Crystal record: AuHgPbP2 (Cm)

The starting structure is that of Au2PbP2 (Cmcm), with 1/2 of the Au replaced by Hg in one ordered arrangement.

The geometry is from PBEsol (GPAW, 550 eV cutoff) under symmetry constraints. Values from the machine-learned potential PET-OMat-S follow a separate relaxation.

Computing times, on virtual CPUs of a shared server
Method | k-points | One run
PBEsol (GPAW) | 10×10×3 | 3 min on 8 CPUs
PET-OMat-S | n/a | under 1 s on 1 CPU
One run is the wall time to compute the 10-atom cell from scratch, at fixed geometry with those k-points, plus any analysis of its bands, orbitals and charges, which differs between methods.

A machine-learned potential finds that this structure, once disturbed, distorts and gains at least 6 meV per atom. The density of states is a broadened average over interpolated bands, and can be 20% or more from the value at the Fermi level itself. The formation energy's elemental references include orthorhombic P.

The crystal is monoclinic (Cm). Its primitive cell in POSCAR format:
AuHgPbP2
1.0
1.6193 -1.6176 5.4062
1.6193 1.6176 5.4062
-12.5498 0 0.0172
P Au Hg Pb
4 2 2 2
Direct
0.2852 0.2852 0.9476
0.7234 0.7234 0.4654
0.892 0.892 0.0508
0.1627 0.1627 0.5572
0.9424 0.9424 0.5064
0.243 0.243 0.752
0.0777 0.0777 0.9811
0.7054 0.7054 0.2074
0.4908 0.4908 0.7292
0.4775 0.4775 0.3031

At 0 K, PET-OMat-S finds a vibration that is very soft or unstable.

Property | PBEsol | PET-OMat-S
Formation energy (eV/atom) | −0.032 | −0.024
Volume per atom (Å³) | 21.96 | 23.74
Density of states at E_F (states/eV per atom) | 0.34 | n/a

It has no band gap in PBEsol.